Relaxed structures from a DFT study of interstitial O in InN (P63mc)

They can include metastable forms and reference structures, such as a clean host or a free molecule. Learned potentials proposed many of the starting structures, and made any amorphous part.

A periodic cell (In36N36O, charge -2), relaxed in r2SCAN:
73
Lattice="10.6423 0 0 5.3212 9.2165 0 0 0 11.4437" pbc="T T T"
In 10.648 1.939 0.06
In 7.009 8.247 0.058
In 14.287 8.248 0.054
O 5.327 9.215 1.038
N 3.537 2.038 2.152
N 7.112 2.037 2.154
N 5.322 5.14 2.155
N 8.876 5.12 2.16
N 12.414 5.119 2.16
N 10.645 8.186 2.16
N 10.643 2.224 2.281
N 7.256 8.098 2.277
N 14.035 8.104 2.275
In 5.324 7.264 2.749
In 1.701 0.977 2.756
In 5.324 1.011 2.825
In 8.949 0.978 2.755
In 3.542 4.1 2.824
In 7.105 4.101 2.822
In 10.646 4.177 2.923
In 8.945 7.124 2.924
In 12.346 7.124 2.921
N 1.781 1.025 4.972
N 5.328 1.012 5.003
N 8.878 1.024 4.971
N 3.543 4.106 5.002
N 7.114 4.105 5
N 5.328 7.177 4.966
N 10.649 4.135 5.093
N 8.908 7.15 5.095
N 12.391 7.151 5.093
In 3.549 2.047 5.661
In 7.109 2.047 5.658
In 10.651 2.049 5.652
In 5.329 5.135 5.655
In 7.102 8.196 5.653
In 14.196 8.195 5.651
In 8.866 5.116 5.777
In 12.432 5.117 5.777
In 10.65 8.205 5.776
N 10.643 2.046 7.827
N 3.563 2.054 7.83
N 7.081 2.055 7.827
N 5.322 5.102 7.824
N 7.096 8.189 7.827
N 14.188 8.188 7.825
N 8.869 5.117 7.938
N 12.417 5.116 7.938
N 10.643 8.19 7.937
In 1.781 1.025 8.527
In 8.861 1.025 8.523
In 5.32 7.157 8.523
In 5.322 1.036 8.575
In 3.562 4.087 8.574
In 7.082 4.087 8.575
In 10.643 4.061 8.612
In 8.841 7.181 8.61
In 12.442 7.18 8.61
N 8.808 1.064 10.645
N 5.327 7.092 10.645
N 5.329 1.024 10.74
N 1.848 1.062 10.651
N 3.554 4.099 10.74
N 7.103 4.099 10.741
N 10.651 4.053 10.773
N 8.841 7.191 10.771
N 12.454 7.188 10.772
In 3.558 2.051 11.419
In 7.101 2.051 11.421
In 5.328 5.121 11.421
In 8.887 5.128 11.435
In 12.414 5.126 11.436
In 10.648 8.184 11.436

A periodic cell (In36N36O), relaxed in r2SCAN:
73
Lattice="10.6423 0 0 5.3212 9.2165 0 0 0 11.4437" pbc="T T T"
In 5.335 5.136 0.005
N 11.09 2.327 2.005
N 3.637 2.094 2.111
N 7.068 2.074 2.122
N 8.877 5.133 2.131
N 12.487 5.168 2.105
N 14.165 8.146 2.12
N 7.105 8.216 2.128
N 5.357 5.156 2.171
N 10.643 8.199 2.166
In 5.312 1.039 2.842
In 3.576 4.12 2.83
In 7.116 4.105 2.849
In 10.697 4.249 2.837
In 12.405 7.143 2.845
In 5.326 7.214 2.844
In 8.858 7.172 2.835
In 1.949 1.003 2.861
In 8.492 0.81 3.021
O 10.346 1.647 3.107
N 1.832 1.018 5.02
N 5.313 1.027 5.01
N 3.559 4.108 5.001
N 7.1 4.09 5.018
N 10.644 4.114 4.989
N 12.405 7.147 5.015
N 5.319 7.189 5.013
N 8.866 7.163 5.002
N 8.734 0.943 5.156
In 10.601 2.006 5.513
In 3.559 2.07 5.719
In 5.332 5.137 5.69
In 8.875 5.12 5.703
In 12.417 5.101 5.707
In 7.104 8.196 5.708
In 10.638 8.194 5.692
In 7.038 2.07 5.785
In 14.172 8.127 5.782
N 10.627 2.034 7.754
N 3.554 2.06 7.879
N 7.072 2.057 7.938
N 5.325 5.126 7.859
N 8.863 5.121 7.869
N 12.418 5.113 7.87
N 7.093 8.183 7.872
N 10.634 8.192 7.86
N 14.182 8.164 7.936
In 1.754 1.036 8.496
In 8.878 1.026 8.524
In 10.638 4.063 8.504
In 5.303 1.011 8.582
In 3.557 4.106 8.562
In 7.089 4.112 8.577
In 5.33 7.16 8.582
In 8.868 7.167 8.564
In 12.388 7.156 8.572
N 1.789 1.035 10.666
N 5.325 1.02 10.741
N 8.878 1.031 10.717
N 3.571 4.115 10.726
N 7.101 4.11 10.744
N 10.654 4.104 10.677
N 5.33 7.177 10.747
N 8.874 7.175 10.734
N 12.405 7.178 10.73
In 3.548 2.063 11.395
In 7.101 2.055 11.396
In 10.653 2.052 11.358
In 8.889 5.121 11.402
In 12.426 5.124 11.39
In 7.103 8.22 11.4
In 10.642 8.198 11.436
In 14.185 8.197 11.398

A periodic cell (In36N36O, charge +2, atomic moments summing to 1.5 μB), relaxed in r2SCAN:
73
Lattice="10.6423 0 0 5.3212 9.2165 0 0 0 11.4437" pbc="T T T"
O 14.699 8.574 1.47
N 7.113 2.046 2.138
N 3.566 2.052 2.139
N 5.335 5.125 2.138
N 8.898 5.132 2.143
N 12.461 5.136 2.137
N 10.682 8.214 2.135
N 10.671 2.076 2.153
N 7.127 8.193 2.155
N 14.248 8.184 2.62
In 1.8 1.034 2.836
In 5.329 1.043 2.843
In 3.573 4.085 2.843
In 7.123 4.107 2.813
In 10.673 4.125 2.832
In 8.909 7.175 2.83
In 12.265 7.077 2.95
In 8.891 1.333 3.017
In 5.595 7.022 3.025
N 1.802 1.037 4.992
N 5.339 1.038 5
N 3.573 4.097 5
N 7.128 4.113 4.978
N 10.666 4.117 4.992
N 8.899 7.174 4.991
N 8.894 1.055 5.123
N 5.365 7.166 5.133
N 12.44 7.177 5.073
In 3.568 2.055 5.711
In 7.069 2.089 5.721
In 10.723 2.091 5.722
In 5.346 5.07 5.727
In 8.895 5.134 5.705
In 12.448 5.097 5.712
In 7.174 8.237 5.724
In 10.641 8.225 5.713
In 14.213 8.203 5.765
N 3.555 2.047 7.874
N 7.072 2.079 7.863
N 10.69 2.072 7.865
N 5.339 5.081 7.87
N 8.884 5.127 7.873
N 12.432 5.09 7.862
N 7.14 8.216 7.866
N 10.627 8.214 7.863
N 14.199 8.195 7.968
In 8.88 1.114 8.45
In 5.405 7.129 8.457
In 12.356 7.13 8.474
In 1.792 1.032 8.587
In 5.324 1.035 8.571
In 3.561 4.086 8.573
In 7.119 4.106 8.589
In 10.652 4.104 8.579
In 8.881 7.169 8.581
N 8.881 1.093 10.623
N 5.379 7.144 10.634
N 5.341 1.034 10.738
N 3.568 4.101 10.739
N 10.662 4.098 10.747
N 12.383 7.146 10.67
N 8.879 7.182 10.749
N 1.781 1.024 10.756
N 7.114 4.105 10.755
In 14.195 8.198 10.77
In 7.119 2.049 11.4
In 10.644 2.044 11.416
In 3.563 2.052 11.417
In 5.334 5.136 11.4
In 8.892 5.132 11.418
In 12.44 5.12 11.404
In 7.089 8.192 11.419
In 10.656 8.208 11.402

A periodic cell (In36N36O, charge -1, atomic moments summing to 0.8 μB), relaxed in r2SCAN:
73
Lattice="10.6423 0 0 5.3212 9.2165 0 0 0 11.4437" pbc="T T T"
In 10.612 1.946 0.062
In 7.007 8.198 0.051
O 15.849 9.109 1.146
N 7.124 2.055 2.149
N 5.339 5.158 2.147
N 3.566 2.061 2.156
N 8.894 5.13 2.156
N 12.437 5.128 2.152
N 14.067 8.139 2.234
N 10.662 8.206 2.152
N 10.683 2.196 2.254
N 7.266 8.154 2.251
In 1.765 1.018 2.817
In 5.343 1.033 2.835
In 8.941 1.025 2.789
In 3.568 4.114 2.833
In 7.117 4.115 2.825
In 5.356 7.256 2.77
In 10.661 4.168 2.906
In 8.951 7.14 2.908
In 12.342 7.124 2.889
N 1.794 1.035 5.005
N 5.335 1.027 5.009
N 8.889 1.036 4.983
N 3.557 4.108 5.006
N 7.12 4.113 4.998
N 5.339 7.189 4.97
N 12.415 7.167 5.047
N 10.659 4.133 5.072
N 8.912 7.16 5.073
In 3.561 2.058 5.695
In 7.114 2.06 5.671
In 10.661 2.058 5.679
In 5.339 5.141 5.66
In 7.114 8.203 5.674
In 14.21 8.207 5.666
In 8.878 5.123 5.761
In 12.442 5.125 5.753
In 10.66 8.213 5.753
N 10.643 2.04 7.849
N 7.08 2.053 7.837
N 5.32 5.098 7.827
N 7.095 8.188 7.844
N 14.185 8.186 7.835
N 3.544 2.042 7.865
N 8.87 5.114 7.923
N 12.415 5.112 7.914
N 10.641 8.19 7.914
In 8.857 1.025 8.526
In 5.32 7.15 8.517
In 1.765 1.013 8.566
In 5.32 1.031 8.571
In 3.557 4.087 8.57
In 7.084 4.088 8.571
In 10.641 4.065 8.601
In 8.847 7.175 8.596
In 12.428 7.17 8.584
N 5.31 7.09 10.646
N 1.789 1.023 10.718
N 5.31 1.021 10.738
N 8.803 1.041 10.66
N 3.542 4.08 10.737
N 7.097 4.093 10.738
N 12.414 7.162 10.749
N 10.639 4.044 10.766
N 8.834 7.178 10.761
In 3.536 2.037 11.428
In 7.084 2.046 11.417
In 5.317 5.106 11.414
In 8.88 5.118 11.428
In 12.404 5.104 11.424
In 10.628 8.185 11.424
In 14.224 8.203 11.412

A periodic cell (In36N36O, charge +1, atomic moments summing to 0.7 μB), relaxed in r2SCAN:
73
Lattice="10.6423 0 0 5.3212 9.2165 0 0 0 11.4437" pbc="T T T"
In 5.327 5.12 0
N 10.766 2.487 1.869
N 3.527 2.068 2.137
N 7.09 2.068 2.137
N 8.84 5.148 2.125
N 12.462 5.178 2.118
N 7.102 8.158 2.125
N 14.18 8.159 2.13
N 5.324 5.12 2.167
N 10.639 8.214 2.166
In 5.307 1.054 2.832
O 10.596 1.519 2.821
In 3.541 4.115 2.848
In 5.317 7.173 2.844
In 8.872 7.164 2.841
In 12.409 7.173 2.846
In 7.098 4.111 2.856
In 10.66 4.37 2.897
In 2.032 0.843 2.991
In 8.561 0.832 3.003
N 5.32 1.037 4.998
N 3.549 4.102 5.01
N 7.096 4.098 5.018
N 10.646 4.106 5.015
N 5.321 7.18 5.01
N 8.876 7.166 5.006
N 12.411 7.168 5.013
N 1.828 0.997 5.098
N 8.804 0.993 5.106
In 10.637 2.028 5.616
In 3.58 2.076 5.749
In 5.323 5.13 5.702
In 8.861 5.124 5.716
In 12.43 5.125 5.719
In 7.101 8.15 5.749
In 10.642 8.207 5.701
In 7.058 2.074 5.763
In 14.187 8.15 5.759
N 10.637 2.042 7.815
N 3.561 2.059 7.9
N 7.075 2.057 7.914
N 5.317 5.12 7.868
N 8.856 5.125 7.871
N 12.424 5.127 7.873
N 7.092 8.164 7.897
N 10.637 8.201 7.867
N 14.188 8.17 7.908
In 1.776 1.015 8.494
In 8.862 1.019 8.512
In 10.64 4.098 8.496
In 5.314 1.017 8.598
In 3.55 4.107 8.576
In 7.085 4.109 8.575
In 5.319 7.151 8.589
In 8.88 7.166 8.574
In 12.397 7.17 8.572
N 1.801 1.007 10.67
N 8.864 1.018 10.698
N 3.554 4.104 10.743
N 7.099 4.105 10.743
N 10.651 4.132 10.664
N 8.883 7.174 10.738
N 12.412 7.184 10.734
N 5.325 1.031 10.765
N 5.325 7.165 10.755
In 10.66 2.055 11.179
In 3.536 2.055 11.401
In 7.111 2.058 11.402
In 8.88 5.123 11.398
In 12.419 5.133 11.394
In 7.104 8.194 11.397
In 10.646 8.199 11.436
In 14.191 8.195 11.403

A periodic cell (In36N36O, charge +2, atomic moments summing to 1.5 μB), relaxed in r2SCAN:
73
Lattice="10.6423 0 0 5.3212 9.2165 0 0 0 11.4437" pbc="T T T"
N 10.629 1.953 2.038
N 8.824 5.12 2.087
N 12.426 5.117 2.09
N 3.531 2.028 2.152
N 7.086 2.028 2.152
N 5.304 5.095 2.162
N 7.079 8.165 2.154
N 10.627 8.176 2.154
N 14.172 8.163 2.153
In 10.623 4.048 2.286
In 1.758 1.003 2.806
In 5.308 1.008 2.833
In 8.858 1 2.809
In 3.524 4.073 2.818
In 7.086 4.073 2.815
In 5.305 7.145 2.83
In 8.859 7.15 2.81
In 12.394 7.147 2.815
O 10.658 3.522 4.489
N 1.8 0.983 4.984
N 5.318 1.021 4.998
N 8.84 0.986 4.986
N 3.539 4.074 4.997
N 7.095 4.074 4.992
N 5.313 7.146 5.002
N 8.87 7.181 4.984
N 12.401 7.177 4.991
N 10.64 4.418 5.422
In 3.552 2.028 5.701
In 7.084 2.029 5.698
In 5.318 5.1 5.684
In 7.088 8.163 5.685
In 10.636 8.206 5.701
In 14.182 8.168 5.687
In 10.642 1.677 5.816
In 8.614 5.27 5.84
In 12.664 5.269 5.849
N 5.306 5.11 7.847
N 7.072 8.181 7.846
N 14.183 8.181 7.848
N 3.54 2.035 7.858
N 7.079 2.038 7.854
N 10.632 2.039 7.903
N 10.627 8.189 7.86
N 8.829 5.132 7.952
N 12.429 5.129 7.958
In 1.797 0.998 8.569
In 5.311 1.016 8.567
In 8.821 1 8.566
In 3.572 4.058 8.587
In 7.043 4.061 8.583
In 10.627 4.098 8.58
In 5.306 7.152 8.561
In 8.853 7.21 8.588
In 12.4 7.21 8.588
N 1.794 0.993 10.713
N 5.314 1.017 10.728
N 8.832 0.995 10.71
N 3.561 4.071 10.733
N 7.061 4.073 10.73
N 5.309 7.154 10.726
N 8.858 7.19 10.735
N 12.404 7.187 10.734
N 10.632 4.081 10.778
In 10.634 1.965 11.314
In 8.809 5.142 11.337
In 12.455 5.139 11.342
In 3.547 2.03 11.429
In 7.082 2.032 11.429
In 5.312 5.116 11.439
In 7.075 8.178 11.432
In 10.633 8.198 11.433
In 14.186 8.18 11.432

A periodic cell (In36N36O, charge +2, atomic moments summing to 1.5 μB), relaxed in r2SCAN:
73
Lattice="10.6423 0 0 5.3212 9.2165 0 0 0 11.4437" pbc="T T T"
N 11.043 1.857 1.782
N 3.57 2.058 2.141
N 8.83 5.165 2.15
N 7.096 8.166 2.139
N 14.209 8.196 2.15
N 7.051 2.068 2.154
N 5.314 5.125 2.162
N 12.426 5.112 2.15
N 10.659 8.191 2.166
O 10.068 2.383 2.445
In 5.31 1.022 2.849
In 12.438 7.165 2.842
In 3.557 4.097 2.86
In 7.08 4.11 2.861
In 5.325 7.158 2.861
In 8.874 7.195 2.85
In 2.03 0.876 2.957
In 8.528 0.856 3.028
In 10.619 4.49 3.026
N 5.328 1.03 5.012
N 3.553 4.107 5.018
N 7.102 4.106 5.022
N 5.326 7.172 5.018
N 8.88 7.184 5.012
N 12.427 7.176 5.008
N 1.773 1.034 5.053
N 8.849 1.017 5.108
N 10.646 4.138 5.106
In 3.578 2.076 5.725
In 10.635 2.068 5.728
In 5.327 5.127 5.72
In 7.095 8.168 5.726
In 10.657 8.201 5.718
In 7.062 2.085 5.76
In 12.462 5.149 5.758
In 8.832 5.156 5.759
In 14.203 8.159 5.758
N 10.652 2.048 7.912
N 3.579 2.059 7.873
N 7.085 2.063 7.907
N 5.327 5.118 7.883
N 8.855 5.133 7.905
N 12.441 5.133 7.906
N 7.105 8.162 7.873
N 10.656 8.192 7.883
N 14.198 8.17 7.906
In 1.827 0.995 8.477
In 8.843 1.006 8.517
In 10.648 4.137 8.516
In 5.329 1.016 8.588
In 3.565 4.097 8.586
In 7.089 4.106 8.599
In 5.332 7.155 8.585
In 8.887 7.178 8.587
In 12.419 7.174 8.603
N 1.862 0.982 10.649
N 8.875 1.019 10.708
N 10.66 4.124 10.707
N 5.355 1.022 10.753
N 3.564 4.094 10.753
N 7.11 4.101 10.764
N 5.34 7.17 10.752
N 8.9 7.165 10.752
N 12.439 7.17 10.77
In 10.705 2.032 10.989
In 3.58 2.047 11.408
In 7.12 2.057 11.425
In 5.334 5.123 11.439
In 8.884 5.12 11.422
In 12.437 5.117 11.417
In 7.12 8.181 11.405
In 10.664 8.196 11.435
In 14.217 8.2 11.416

A periodic cell (In36N36O, charge +1, atomic moments summing to 0.7 μB), relaxed in r2SCAN:
73
Lattice="10.6423 0 0 5.3212 9.2165 0 0 0 11.4437" pbc="T T T"
In 10.639 2.075 0.002
In 5.324 5.147 0.001
In 12.411 5.137 0.012
In 7.086 8.205 0.003
N 7.169 2.106 2.035
N 3.525 2.07 2.104
N 10.647 8.181 2.113
N 10.648 2.064 2.166
N 5.322 5.129 2.169
N 8.874 5.142 2.163
N 12.421 5.131 2.177
N 7.093 8.204 2.168
N 14.192 8.209 2.161
In 5.362 1.06 2.389
In 1.778 1.035 2.837
In 8.865 1.042 2.827
In 3.554 4.096 2.845
In 7.099 4.108 2.834
In 10.641 4.112 2.848
In 8.869 7.19 2.84
In 12.421 7.185 2.837
In 5.32 7.18 2.853
O 5.806 1.465 4.482
N 1.741 1.029 5.006
N 8.908 1.03 5
N 3.549 4.12 5.017
N 10.65 4.122 5.019
N 7.123 4.174 5.006
N 5.321 7.181 5.018
N 8.857 7.187 5.009
N 12.432 7.188 5.008
N 4.975 0.87 5.371
In 10.656 2.075 5.7
In 5.324 5.141 5.706
In 12.423 5.147 5.703
In 8.892 5.168 5.706
In 7.088 8.208 5.709
In 14.202 8.207 5.708
In 3.329 2.175 5.842
In 7.369 2.232 5.794
In 10.648 8.007 5.815
N 7.078 2.06 7.895
N 10.621 2.067 7.865
N 5.303 5.135 7.869
N 8.861 5.128 7.87
N 12.401 5.134 7.869
N 7.081 8.204 7.874
N 14.181 8.197 7.87
N 3.493 2.081 7.981
N 10.631 8.172 7.958
In 1.718 1.018 8.602
In 5.287 1.029 8.564
In 8.876 1.014 8.569
In 3.532 4.147 8.6
In 7.076 4.14 8.57
In 10.632 4.11 8.573
In 5.312 7.178 8.574
In 8.828 7.164 8.593
In 12.432 7.164 8.594
N 8.897 1.027 10.716
N 10.644 4.116 10.741
N 7.096 4.152 10.718
N 5.322 7.185 10.74
N 8.85 7.179 10.747
N 12.437 7.174 10.749
N 1.75 1.029 10.754
N 5.327 1.047 10.763
N 3.547 4.143 10.754
In 7.146 2.1 11.323
In 3.511 2.088 11.358
In 8.874 5.139 11.442
In 10.644 8.172 11.364
In 14.2 8.21 11.438

A periodic cell (In36N36O, charge +1, atomic moments summing to 0.7 μB), relaxed in r2SCAN:
73
Lattice="10.6423 0 0 5.3212 9.2165 0 0 0 11.4437" pbc="T T T"
N 8.96 5.181 2.037
N 7.122 2.041 2.115
N 5.312 5.142 2.097
N 12.437 5.139 2.149
N 3.566 2.059 2.155
N 10.667 2.064 2.152
N 7.115 8.203 2.156
N 10.669 8.217 2.15
N 14.214 8.201 2.164
In 7.157 4.141 2.438
In 1.795 1.036 2.844
In 5.343 1.047 2.835
In 8.897 1.037 2.824
In 3.564 4.107 2.827
In 10.662 4.113 2.816
In 5.348 7.17 2.832
In 8.897 7.191 2.82
In 12.433 7.183 2.838
O 7.551 4.609 4.515
N 1.778 1.02 5.008
N 5.306 1.019 4.999
N 8.904 1.025 4.994
N 3.478 4.084 4.99
N 10.669 4.086 4.986
N 5.335 7.176 5.004
N 8.907 7.241 4.991
N 12.432 7.184 5.009
N 6.6 3.827 5.229
In 3.545 2.049 5.699
In 10.666 2.052 5.702
In 12.41 5.137 5.693
In 7.107 8.197 5.697
In 10.672 8.223 5.702
In 14.211 8.2 5.695
In 7.117 1.825 5.789
In 5.087 5.226 5.805
In 9.142 5.298 5.791
N 7.102 2.028 7.931
N 3.551 2.059 7.864
N 10.649 2.051 7.864
N 8.852 5.127 7.891
N 12.4 5.14 7.858
N 5.282 5.151 7.947
N 7.091 8.206 7.859
N 10.645 8.198 7.865
N 14.187 8.205 7.86
In 1.781 1.034 8.562
In 5.299 1.021 8.581
In 8.898 1.02 8.585
In 3.503 4.093 8.583
In 7.065 4.095 8.558
In 10.654 4.086 8.562
In 5.32 7.213 8.584
In 8.861 7.206 8.565
In 12.419 7.182 8.565
N 1.79 1.043 10.729
N 5.322 1.041 10.736
N 8.902 1.033 10.741
N 3.538 4.105 10.736
N 7.11 4.119 10.746
N 10.678 4.101 10.712
N 5.335 7.213 10.739
N 8.884 7.223 10.715
N 12.432 7.191 10.731
In 8.924 5.169 11.323
In 7.112 2.039 11.371
In 3.555 2.065 11.434
In 10.667 2.066 11.429
In 12.425 5.149 11.43
In 5.301 5.158 11.359
In 7.109 8.222 11.433
In 10.664 8.216 11.429
In 14.2 8.21 11.44

A periodic cell (In36N36O), relaxed in r2SCAN:
73
Lattice="10.6423 0 0 5.3212 9.2165 0 0 0 11.4437" pbc="T T T"
N 10.663 2.048 2.148
N 3.496 2.064 2.126
N 5.293 5.122 2.148
N 10.643 8.125 2.127
N 14.189 8.154 2.142
N 7.095 2.037 2.164
N 8.9 5.128 2.151
N 12.426 5.107 2.154
N 7.097 8.18 2.159
In 5.262 0.981 2.673
In 7.099 4.132 2.743
In 8.903 0.99 2.758
In 10.653 4.089 2.848
In 1.774 1.012 2.868
In 3.546 4.08 2.868
In 12.415 7.15 2.855
In 5.323 7.155 2.856
In 8.87 7.16 2.872
N 5.259 0.971 4.81
N 8.927 0.992 4.945
N 7.126 4.142 4.919
N 1.799 1.022 5.033
N 3.572 4.075 5.037
N 10.661 4.09 5.014
N 5.333 7.15 5.021
N 8.888 7.167 5.036
N 12.423 7.165 5.023
In 7.091 2.029 5.203
In 3.616 2.018 5.726
In 10.66 2.043 5.695
In 5.358 5.091 5.707
In 8.886 5.113 5.694
In 12.436 5.111 5.706
In 7.104 8.186 5.703
In 10.661 8.235 5.699
In 14.202 8.184 5.697
O 6.357 1.882 7.12
N 3.495 2.015 7.897
N 10.623 2.04 7.862
N 5.325 5.106 7.877
N 8.874 5.11 7.864
N 12.416 5.103 7.869
N 7.078 8.172 7.87
N 10.63 8.174 7.876
N 14.182 8.175 7.864
N 7.11 2.082 8.393
In 3.547 4.069 8.546
In 8.855 7.151 8.541
In 12.406 7.15 8.549
In 1.73 1.001 8.557
In 8.913 0.975 8.603
In 10.642 4.082 8.558
In 5.31 7.151 8.559
In 5.181 0.938 8.698
In 7.103 4.187 8.66
N 1.75 1.005 10.723
N 3.545 4.095 10.713
N 10.65 4.093 10.727
N 5.317 7.167 10.727
N 8.854 7.163 10.709
N 12.419 7.154 10.716
N 8.881 1.011 10.779
N 7.099 4.132 10.831
N 5.273 0.995 10.861
In 7.086 2.046 11.392
In 3.489 2.064 11.423
In 10.649 2.052 11.43
In 5.292 5.13 11.433
In 8.898 5.136 11.438
In 12.424 5.114 11.427
In 10.636 8.133 11.425
In 7.091 8.184 11.429
In 14.185 8.171 11.423

A periodic cell (In36N36O), relaxed in r2SCAN:
73
Lattice="10.6423 0 0 5.3212 9.2165 0 0 0 11.4437" pbc="T T T"
In 7.069 8.183 0.005
O 14.989 8.314 1.43
N 7.112 2.071 2.143
N 5.341 5.144 2.145
N 12.445 5.13 2.141
N 10.68 8.216 2.14
N 3.566 2.063 2.154
N 10.649 2.068 2.165
N 8.906 5.134 2.151
N 7.176 8.184 2.176
N 14.205 8.253 2.703
In 1.786 1.026 2.82
In 5.343 1.042 2.839
In 3.574 4.11 2.837
In 7.124 4.119 2.815
In 10.674 4.112 2.841
In 8.934 7.177 2.844
In 12.392 7.15 2.868
In 8.873 1.152 2.966
In 5.469 7.125 2.958
N 1.81 1.053 4.989
N 5.347 1.052 5.008
N 3.58 4.116 5.003
N 7.139 4.126 4.984
N 10.683 4.134 5.008
N 8.93 7.182 5.01
N 12.443 7.191 5.043
N 8.902 1.105 5.137
N 5.41 7.172 5.13
In 3.572 2.072 5.705
In 7.094 2.101 5.719
In 10.716 2.099 5.718
In 5.363 5.102 5.707
In 8.905 5.142 5.709
In 12.455 5.141 5.705
In 7.187 8.239 5.705
In 10.679 8.226 5.711
In 14.239 8.224 5.658
N 3.56 2.062 7.877
N 7.082 2.09 7.872
N 10.699 2.08 7.875
N 5.347 5.087 7.855
N 8.892 5.136 7.882
N 12.44 5.117 7.87
N 7.164 8.236 7.856
N 10.652 8.221 7.875
N 14.212 8.208 7.872
In 8.887 1.086 8.448
In 5.396 7.158 8.408
In 12.414 7.168 8.496
In 1.797 1.038 8.6
In 5.333 1.047 8.572
In 3.572 4.105 8.571
In 7.12 4.118 8.596
In 10.665 4.112 8.583
In 8.893 7.186 8.585
N 8.866 1.094 10.614
N 5.411 7.136 10.551
N 5.335 1.046 10.739
N 3.571 4.111 10.74
N 12.405 7.165 10.69
N 1.779 1.027 10.771
N 7.117 4.118 10.76
N 10.664 4.095 10.75
N 8.884 7.192 10.75
In 14.237 8.202 10.956
In 10.624 2.031 11.438
In 3.559 2.063 11.433
In 7.119 2.061 11.414
In 8.898 5.142 11.428
In 12.437 5.127 11.419
In 5.338 5.168 11.41
In 10.659 8.217 11.419

A periodic cell (In36N36O), relaxed in r2SCAN:
73
Lattice="10.6423 0 0 5.3212 9.2165 0 0 0 11.4437" pbc="T T T"
In 10.633 2.065 0.023
In 5.319 5.139 0.015
In 8.86 5.136 0.024
In 12.409 5.136 0.009
In 7.08 8.203 -0.001
In 14.188 8.21 0.01
N 7.161 2.101 1.957
N 3.479 2.07 2.076
N 10.62 8.141 2.081
N 10.618 2.05 2.187
N 5.312 5.113 2.184
N 8.841 5.121 2.189
N 12.409 5.126 2.174
N 7.075 8.197 2.166
N 14.169 8.208 2.179
In 5.327 1.038 2.327
In 1.757 1.029 2.846
In 8.849 7.176 2.847
In 8.803 1.051 2.86
In 7.07 4.043 2.872
In 3.538 4.08 2.854
In 10.627 4.106 2.851
In 5.302 7.171 2.854
In 12.392 7.182 2.85
O 5.902 1.466 4.257
N 1.769 1.038 5.015
N 8.885 1.054 5.035
N 3.544 4.109 5.024
N 7.119 4.138 5.046
N 10.65 4.123 5.018
N 5.317 7.186 5.019
N 8.866 7.198 5.015
N 12.411 7.191 5.02
N 5.282 1.035 5.531
In 10.656 2.077 5.696
In 5.324 5.138 5.699
In 12.419 5.144 5.705
In 8.886 5.161 5.701
In 7.089 8.211 5.707
In 14.19 8.219 5.698
In 3.465 2.104 5.795
In 10.639 8.14 5.78
In 7.223 2.146 5.855
N 10.644 2.078 7.863
N 5.307 5.142 7.866
N 8.88 5.144 7.867
N 12.405 5.136 7.874
N 7.077 8.203 7.876
N 14.186 8.202 7.865
N 3.51 2.075 7.969
N 7.128 2.09 8.02
N 10.632 8.185 7.955
In 1.738 1.026 8.583
In 5.315 1.044 8.556
In 8.912 1.018 8.573
In 3.538 4.139 8.579
In 10.636 4.114 8.581
In 7.094 4.173 8.573
In 5.306 7.18 8.579
In 8.839 7.175 8.58
In 12.429 7.174 8.575
N 1.737 1.024 10.741
N 8.912 1.011 10.719
N 3.543 4.145 10.74
N 7.09 4.172 10.719
N 8.837 7.168 10.74
N 12.437 7.17 10.736
N 5.314 1.04 10.775
N 10.634 4.111 10.755
N 5.31 7.179 10.75
In 3.494 2.09 11.341
In 7.152 2.103 11.266
In 10.636 8.157 11.343
